Crystal record: Ru3Co2Rh3 (Pmm2)

This crystal was modelled from Ru3Rh5 (Pmm2) by replacing 40% of the Rh by Co in an ordered pattern.

Structure relaxed by r2SCAN in the program VASP. Also run on that structure: BEEF-vdW (VASP). Relaxed separately: PBEsol (VASP) and the machine-learned potential MACE-MPA-0.

Computing times, on virtual CPUs of a shared Intel Xeon server
Method | k-points | One run
r2SCAN (VASP) | 15×9×4 | 5.8 min on 16 CPUs
PBEsol (VASP) | 15×9×4 | 3.4 min on 8 CPUs
BEEF-vdW (VASP) | 15×9×4 | 13 min on 2 CPUs
MACE-MPA-0 | n/a | under 1 s on 1 CPU
One run is the wall time to compute the 8-atom cell from scratch, at fixed geometry with those k-points, plus any analysis of its bands, orbitals and charges, which differs between methods.

r2SCAN tends to overstate a metal's moments. BEEF-vdW is a GGA with nonlocal correlation for dispersion forces, fitted with surface chemistry in mind. The density of states is a broadened average over interpolated bands, and can be 20% or more from the value at the Fermi level itself. The spins were started parallel, and another order may lie lower.

The crystal is orthorhombic (Pmm2). Its primitive cell in POSCAR format:
Ru3Co2Rh3
1.0
2.6759 0 0
0 4.236 0
0 0 9.2447
Ru Rh Co
3 3 2
Direct
0 0 0.9965
0 0.5 0.1613
0.5 0 0.2483
0 0 0.4925
0 0.5 0.6633
0.5 0 0.7502
0.5 0.5 0.41
0.5 0.5 0.9138

At 0 K, MACE-MPA-0 finds no imaginary vibration in a supercell of 64 atoms. In r2SCAN it is unstable against its elements.

Property | r2SCAN | PBEsol | MACE-MPA-0 | BEEF-vdW
Formation energy (eV/atom) | 0.085 | 0.069 | 0.079 | n/a
Spin moment per atom (μB) | 0.60 | 0.25 | n/a | 0.39
Volume per atom (Å³) | 13.10 | 12.69 | 13.30 | n/a
Bulk modulus (GPa) | n/a | n/a | 264 | n/a
Density of states within 0.4 eV of E_F (states/eV per atom) | 1.10 | 1.28 | n/a | 1.32

It has no band gap in r2SCAN, and the states at the Fermi level are mainly Rh d, Ru d and Co d.